Magnetic moments of ZrMnSn (P-62m)

The starting structure is that of ZrRuGe (Ima2), with Ru replaced by Mn, and Ge replaced by Sn.

Method
VASP relaxed the atoms and the lattice in PBE, with PBE PAW potentials (Mn_pv, Zr_sv, Sn_d), a 520 eV cutoff, Gaussian smearing of 0.1 eV and 5×5×5 k-points along the computed cell's own vectors. The spins are collinear and spin–orbit coupling is left out, so no moment has an orbital part. An atom's moment is the part within a sphere round it, so the atoms' moments needn't add up to the cell's. In a test, such moments on V to Ni lay typically 0.2 to 0.4 μB from measured ordered moments. In a test, a search of spin orders like the one below ended with antiparallel spins for three in four known antiferromagnets, and with parallel ones for seven in eight ferromagnets.

Computing times, on virtual CPUs of a shared server
Method | k-points | Work | Runs | Total CPU time
PBE (VASP) | 5×5×5 | 1 cell of 18 atoms, relaxed | 13 | 16 h
A total includes any relaxation, mostly from another method's geometry, and further runs for band edges, spin states, other properties or references, whose cells and meshes can differ.

A machine-learned potential finds that the relaxed structure, once disturbed, distorts and gains about 5 meV per atom or more. The PBE formation energy is against the pure elements, each relaxed by the same method, and has no fitted corrections. In a test on known compounds, such values lay typically 0.05 eV per atom from measured enthalpies, and over 0.18 in one case of ten. It doesn't show whether the crystal is stable against other compounds.

Results
Net spin moment of the 18-atom cell: PBE gives 16.49 μB
Formation energy: PBE gives −0.259 eV/atom
Volume: PBE gives 19.82 Å³ per atom

In PBE the state given has parallel spins, and no gap or one of under 0.1 eV. Its spins started with sizes of 4 μB on Mn. The crystal was first relaxed from a start with parallel spins, and two other patterns of signs were then tried at that geometry. The first state is the one given. The nearest other had antiparallel spins that cancel, and lay 127 meV per atom of Mn above it. An order that wasn't tried may lie lower. The relaxation kept the symmetry of the atoms and their starting spins. Any distortions of under 0.02 Å were then averaged out. The crystal started in the space group Ima2 and ended in P-62m.

Structure
The crystal is hexagonal, P-62m (No. 189), with a = 7.115 Å, c = 4.069 Å. These and the sites are of the conventional cell, and the computed one has 18 atoms.

Element | Site | Position | Spin moment in PBE (μB)
Mn | 3f | 0, 0.7535, 0 | 3.24
Zr | 3g | 0, 0.4174, 1/2 | −0.34
Sn | 2c | 1/3, 2/3, 0 | −0.03
Sn | 1b | 0, 0, 1/2 | −0.10